Relaxed structures: SiO2

Films of SiO2 with (110) faces were cut to different thicknesses. Each has the bulk's composition, and bare surfaces. The in-plane lattice was held at the bulk's, and all atoms relaxed.

The (110) surface of SiO2 (C2221), 8.8 Å film, relaxed in PBE (GPAW):
24
Lattice="8.4002 0 0 0 5.1147 0 0 0 20.8925" pbc="T T F"
O 3.51 3.5 7.123
O 0.298 4.597 7.364
O 6.243 3.38 7.822
Si 4.592 3.132 8.166
Si 7.778 3.489 8.197
O 0.076 2.032 8.423
Si 0.659 0.529 8.598
O 4.663 1.582 8.843
O 2.158 0.554 9.18
Si 3.752 0.449 9.517
O 4.415 4.087 9.59
O 8.057 4.564 9.623
O 3.857 0.711 11.27
O 0.215 1.188 11.303
Si 7.952 4.825 11.375
O 6.358 4.72 11.713
O 0.463 3.693 12.049
Si 4.86 4.746 12.295
O 4.276 3.243 12.47
Si 3.578 1.785 12.695
Si 0.392 2.142 12.727
O 2.043 1.894 13.07
O 4.498 0.678 13.528
O 7.71 1.774 13.769
